Crystal record: Ni4ZrTi3 (I4/mmm)

This crystal was modelled from NiTi (I4/mmm) by replacing 25% of the Ti by Zr in an ordered pattern.

How was it computed?
r2SCAN: meta-GGA DFT (VASP), gave the structure
PBEsol: plane-wave DFT (Quantum ESPRESSO), relaxed for itself
SevenNet-l3i5: machine-learned potential, relaxed for itself

Computing times, on virtual CPUs of a shared Intel Xeon server
Method | k-points | One run
r2SCAN (VASP) | 7×7×7 | not given
PBEsol (Quantum ESPRESSO) | 7×7×7 | 15 min on 16 CPUs
SevenNet-l3i5 | n/a | under 1 s on 1 CPU
One run is the wall time to compute the 16-atom cell from scratch, at fixed geometry with those k-points, plus any analysis of its bands, orbitals and charges, which differs between methods.

A machine-learned potential finds that this structure, once disturbed, distorts and gains at least 32 meV per atom. r2SCAN tends to overstate a metal's moments. The density of states is a broadened average over interpolated bands, and can be 20% or more from the value at the Fermi level itself. The spins were started parallel, and another order may lie lower.

Where are the atoms?
The crystal is tetragonal (I4/mmm). Its primitive cell in POSCAR format:
Ni4ZrTi3
1.0
-3.0949 3.0949 5.8989
3.0949 -3.0949 5.8989
3.0949 3.0949 -5.8989
Ti Zr Ni
6 2 8
Direct
0 0 0
0.5 0.5 0
0.5 0 0.5
0 0.5 0.5
0.75 0.25 0.5
0.25 0.75 0.5
0.2306 0.2306 0
0.7694 0.7694 0
0.604 0.604 0.4502
0.396 0.396 0.5498
0.604 0.1538 0
0.396 0.8462 0
0.1538 0.1538 0.5498
0.8462 0.8462 0.4502
0.1538 0.604 0
0.8462 0.396 0

What does the calculation predict?
Formation energy (eV/atom): r2SCAN gives −0.337, PBEsol gives −0.347, SevenNet-l3i5 gives −0.360
Spin moment per atom (μB): r2SCAN gives 0.14, PBEsol gives 0.03
Volume per atom (Å³): r2SCAN gives 14.13, PBEsol gives 13.77, SevenNet-l3i5 gives 14.43
Density of states within 0.4 eV of E_F (states/eV per atom): r2SCAN gives 1.05, PBEsol gives 1.20

It has no band gap in r2SCAN, and the states at the Fermi level are mainly Ti d and Ni d.

What is known of its stability?
At 0 K, SevenNet-l3i5 finds it unstable against strain.